Relaxed structures: ZrRu

In ZrRu, every Zr atom was replaced by Ti or Hf. Each began in the structure of ZrRu, and the atoms and the lattice relaxed within its symmetry.

TiRu (Pm-3m), held on the lattice of ZrRu, relaxed in WC (ABINIT):
{"group": "Pm-3m", "cell": {"a": 3.239}, "sites": [["Ru", "1a", 0, 0, 0], ["Ti", "1b", 0.5, 0.5, 0.5]]}
